Relaxed structures: MgCdZn2O4

A uniaxial stress strained MgCdZn2O4 along [100]. Positive strain is tensile. Indices refer to the conventional cell of the ordered crystal (Amm2). The atoms and the rest of the lattice relaxed, so that the only stress is the imposed one.

MgCdZn2O4 (Amm2), -1% uniaxial strain along [100], relaxed in PBE (VASP):
{"group": "Amm2", "cell": {"a": 3.321, "b": 8.029, "c": 8.402}, "sites": [["Cd", "2b", 0.5, 0, 0.1802], ["Mg", "2b", 0.5, 0, 0.8163], ["O", "2a", 0, 0, 0.3427], ["O", "2a", 0, 0, 0.6852], ["O", "4e", 0.5, 0.1869, 0.9805], ["Zn", "4d", 0, 0.1786, 0.5073]]}

MgCdZn2O4 (Amm2), +1% uniaxial strain along [100], relaxed in PBE (VASP):
{"group": "Amm2", "cell": {"a": 3.388, "b": 7.959, "c": 8.335}, "sites": [["Cd", "2b", 0.5, 0, 0.1821], ["Mg", "2b", 0.5, 0, 0.8152], ["O", "2a", 0, 0, 0.3405], ["O", "2a", 0, 0, 0.687], ["O", "4e", 0.5, 0.1891, 0.9805], ["Zn", "4d", 0, 0.18, 0.5071]]}

MgCdZn2O4 (Amm2), +2% uniaxial strain along [100], relaxed in PBE (VASP):
{"group": "Amm2", "cell": {"a": 3.422, "b": 7.923, "c": 8.3}, "sites": [["Cd", "2b", 0.5, 0, 0.1831], ["Mg", "2b", 0.5, 0, 0.8146], ["O", "2a", 0, 0, 0.3394], ["O", "2a", 0, 0, 0.6879], ["O", "4e", 0.5, 0.1903, 0.9805], ["Zn", "4d", 0, 0.1808, 0.5071]]}

MgCdZn2O4 (Amm2), +2% uniaxial strain along [100], other dimensions held, relaxed in PBE (VASP):
{"group": "Amm2", "cell": {"a": 3.422, "b": 7.994, "c": 8.369}, "sites": [["Cd", "2b", 0.5, 0, 0.1826], ["Mg", "2b", 0.5, 0, 0.8152], ["O", "2a", 0, 0, 0.3399], ["O", "2a", 0, 0, 0.6871], ["O", "4e", 0.5, 0.1895, 0.9811], ["Zn", "4d", 0, 0.18, 0.5066]]}
